Relaxed structures: BN

Films of BN with (10-10) faces were cut to different thicknesses. Each has the bulk's composition, and bare surfaces. The in-plane lattice was held at the bulk's, and all atoms relaxed.

The (10-10) surface of BN (P63mc), 4.4 Å film, relaxed in r2SCAN:
8
Lattice="2.544 0 0 0 4.2078 0 0 0 15.9375" pbc="T T F"
N 0 0.606 6.248
B 0 2.024 6.25
N 1.272 2.71 6.248
B 1.272 4.127 6.25
N 1.272 0.606 9.689
B 1.272 2.024 9.688
N 0 2.71 9.689
B 0 4.127 9.688

The (10-10) surface of BN (P63mc), 6.6 Å film, relaxed in r2SCAN:
12
Lattice="2.544 0 0 0 4.2078 0 0 0 18.1407" pbc="T T F"
N 0 0.517 5.631
B 0 1.934 5.632
N 1.272 2.621 5.631
B 1.272 4.038 5.632
B 0 0.098 9.07
N 1.272 0.785 9.07
B 1.272 2.202 9.07
N 0 2.889 9.07
N 0 0.517 12.51
B 0 1.934 12.508
N 1.272 2.621 12.51
B 1.272 4.038 12.508

The (10-10) surface of BN (P63mc), 8.8 Å film, relaxed in r2SCAN:
16
Lattice="2.544 0 0 0 4.2078 0 0 0 20.3438" pbc="T T F"
N 1.272 2.704 6.553
B 1.272 4.083 6.721
N 0 0.555 7.131
B 0 2.13 7.114
N 0 2.635 8.721
B 0 4.187 8.733
N 1.272 0.53 9.416
B 1.272 2.11 9.422
B 1.272 0.006 10.922
N 1.272 2.634 10.928
N 0 0.531 11.623
B 0 2.083 11.611
B 0 0.026 13.23
N 0 2.659 13.212
B 1.272 1.979 13.623
N 1.272 0.601 13.791

The (10-10) surface of BN (P63mc), 11.0 Å film, relaxed in r2SCAN:
20
Lattice="2.544 0 0 0 4.2078 0 0 0 22.547" pbc="T T F"
N 1.272 2.704 6.553
B 1.272 4.082 6.722
N 0 0.555 7.137
B 0 2.131 7.118
N 0 2.634 8.717
B 0 4.186 8.731
N 1.272 0.53 9.421
B 1.272 2.113 9.427
N 1.272 2.632 10.916
B 1.272 4.206 10.909
N 0 0.528 11.631
B 0 2.102 11.638
B 0 0.009 13.12
N 0 2.633 13.126
N 1.272 0.53 13.83
B 1.272 2.082 13.816
B 1.272 0.027 15.429
N 1.272 2.659 15.41
B 0 1.978 15.825
N 0 0.6 15.994
